Relaxed structures: Pd3P2S8

In Pd3P2S8, one P atom in 4 was replaced by Si, As or Sn. All runs used one cell of 26 atoms, in which the atoms and the lattice relaxed.

Pd3P2S8 (P-3m1), relaxed in r2SCAN+D3(BJ) (VASP):
{"group": "P-3m1", "cell": {"a": 6.87, "c": 7.224}, "sites": [["P", "2d", "1/3", "2/3", 0.6666], ["Pd", "3e", 0, 0.5, 0], ["S", "2d", "1/3", "2/3", 0.4031], ["S", "6i", 0.1796, 0.3592, 0.8121]]}

Si substituting for P in Pd3P2S8 (P-3m1), 1 in 4, spin-polarized, relaxed in r2SCAN+D3(BJ) (VASP):
{"group": "P3m1", "cell": {"a": 6.84, "c": 14.309}, "sites": [["P", "1a", 0, 0, 0.8331], ["P", "1c", "2/3", "1/3", 0.1706], ["P", "1c", "2/3", "1/3", 0.6662], ["Pd", "3d", 0.3323, 0.1661, 0.4982], ["Pd", "3d", 0.3333, 0.1667, 0.0023], ["S", "1a", 0, 0, 0.1877], ["S", "1a", 0, 0, 0.7002], ["S", "1c", "2/3", "1/3", 0.3038], ["S", "1c", "2/3", "1/3", 0.7999], ["S", "3d", 0.1545, 0.309, 0.9066], ["S", "3d", 0.1585, 0.317, 0.4041], ["S", "3d", 0.5118, 0.0236, 0.5943], ["S", "3d", 0.512, 0.0241, 0.0975], ["Si", "1a", 0, 0, 0.3294]]}

Si substituting for P in Pd3P2S8 (P-3m1), 1 in 4, spin-polarized, relaxed in PBE+D3(BJ) (VASP):
{"group": "P3m1", "cell": {"a": 6.741, "c": 14.433}, "sites": [["P", "1a", 0, 0, 0.8316], ["P", "1c", "2/3", "1/3", 0.1718], ["P", "1c", "2/3", "1/3", 0.6677], ["Pd", "3d", 0.3323, 0.1661, 0.4985], ["Pd", "3d", 0.3336, 0.1668, 0.002], ["S", "1a", 0, 0, 0.1873], ["S", "1a", 0, 0, 0.699], ["S", "1c", "2/3", "1/3", 0.3048], ["S", "1c", "2/3", "1/3", 0.801], ["S", "3d", 0.1573, 0.3146, 0.9057], ["S", "3d", 0.1611, 0.3223, 0.4036], ["S", "3d", 0.5089, 0.0179, 0.5951], ["S", "3d", 0.5092, 0.0185, 0.098], ["Si", "1a", 0, 0, 0.3281]]}

As substituting for P in Pd3P2S8 (P-3m1), 1 in 4, relaxed in r2SCAN+D3(BJ) (VASP):
{"group": "P3m1", "cell": {"a": 6.88, "c": 14.547}, "sites": [["As", "1a", 0, 0, 0.3274], ["P", "1a", 0, 0, 0.8333], ["P", "1c", "2/3", "1/3", 0.1641], ["P", "1c", "2/3", "1/3", 0.6682], ["Pd", "3d", 0.3326, 0.1663, 0.5026], ["Pd", "3d", 0.333, 0.1665, 0.9989], ["S", "1a", 0, 0, 0.1876], ["S", "1a", 0, 0, 0.7025], ["S", "1c", "2/3", "1/3", 0.2952], ["S", "1c", "2/3", "1/3", 0.799], ["S", "3d", 0.1536, 0.3071, 0.9055], ["S", "3d", 0.1584, 0.3169, 0.4124], ["S", "3d", 0.5131, 0.0263, 0.0919], ["S", "3d", 0.5131, 0.0263, 0.5962]]}

Sn substituting for P in Pd3P2S8 (P-3m1), 1 in 4, spin-polarized, relaxed in r2SCAN+D3(BJ) (VASP):
{"group": "P3m1", "cell": {"a": 6.894, "c": 14.535}, "sites": [["P", "1a", 0, 0, 0.8327], ["P", "1c", "2/3", "1/3", 0.1638], ["P", "1c", "2/3", "1/3", 0.6701], ["Pd", "3d", 0.3317, 0.1658, 0.5057], ["Pd", "3d", 0.3327, 0.1664, 0.9991], ["S", "1a", 0, 0, 0.1569], ["S", "1a", 0, 0, 0.7022], ["S", "1c", "2/3", "1/3", 0.2951], ["S", "1c", "2/3", "1/3", 0.8021], ["S", "3d", 0.1533, 0.3067, 0.9053], ["S", "3d", 0.1644, 0.3287, 0.4184], ["S", "3d", 0.5131, 0.0262, 0.0918], ["S", "3d", 0.5131, 0.0262, 0.5998], ["Sn", "1a", 0, 0, 0.3168]]}

Sn substituting for P in Pd3P2S8 (P-3m1), 1 in 4, spin-polarized, relaxed in PBE+D3(BJ) (VASP):
{"group": "P3m1", "cell": {"a": 6.795, "c": 14.668}, "sites": [["P", "1a", 0, 0, 0.8312], ["P", "1c", "2/3", "1/3", 0.1648], ["P", "1c", "2/3", "1/3", 0.6717], ["Pd", "3d", 0.3317, 0.1659, 0.506], ["Pd", "3d", 0.3329, 0.1664, 0.9988], ["S", "1a", 0, 0, 0.1557], ["S", "1a", 0, 0, 0.7011], ["S", "1c", "2/3", "1/3", 0.2958], ["S", "1c", "2/3", "1/3", 0.8032], ["S", "3d", 0.1561, 0.3122, 0.9044], ["S", "3d", 0.1668, 0.3336, 0.4183], ["S", "3d", 0.5103, 0.0205, 0.6008], ["S", "3d", 0.5103, 0.0205, 0.0923], ["Sn", "1a", 0, 0, 0.3149]]}
